Computed properties of MgCdZn2Te4 (Pm)

This crystal was built from MgCdZn2S4 (Pm; itself made from ZnS by substitution) by replacing S by Te.

The geometry is from PBE (VASP, 450 eV cutoff) under symmetry constraints. Single-point runs followed with the hybrid HSE06@PBE (GPAW). Values from the machine-learned potential PET-MAD-S 1.6+D3(BJ) follow a separate relaxation.

Computing times, on virtual CPUs of a shared server
Method | k-points | One run
PBE (VASP) | 4×6×3 | not given
mBJ (VASP) | 4×6×3 | not given
HSE06@PBE (GPAW) | 3×3×2 | 2.1 min on 2 CPUs
PET-MAD-S 1.6+D3(BJ) | n/a | under 1 s on 1 CPU
One run is the wall time to compute the 8-atom cell from scratch, at fixed geometry with those k-points, plus any analysis of its bands, orbitals and charges, which differs between methods.

Spin-orbit coupling is left out of the properties listed below, though the crystal holds Te.

Property | PBE | HSE06@PBE | PET-MAD-S 1.6+D3(BJ)
Band gap (eV) | 1.14 | 1.92 | n/a
Formation energy (eV/atom) | −0.555 | n/a | −0.677
Volume per atom (Å³) | 32.31 | n/a | 30.71
Bulk modulus (GPa) | n/a | n/a | 43

In PBE the gap is direct; the valence edge is mainly Te p; the conduction edge is mainly Te s and Zn s.

At 0 K, PET-MAD-S 1.6+D3(BJ) finds no imaginary vibration in a supercell of 32 atoms.

{"space_group": "Pm (No. 6)", "abc_angstrom": [6.362, 4.493, 9.044], "angles": [90, 90.03, 90], "sites": [["Mg", "1b", 0.5011, 0.5, 0.7418], ["Te", "1b", 0.273, 0.5, 0.0082], ["Te", "1a", 0.7617, 0, 0.7381], ["Te", "1b", 0.2356, 0.5, 0.4912], ["Te", "1a", 0.7342, 0, 0.262], ["Zn", "1a", 0.9983, 0, 0.4929], ["Zn", "1b", 0.4971, 0.5, 0.2587], ["Cd", "1a", 0.9991, 0, 0.007]]}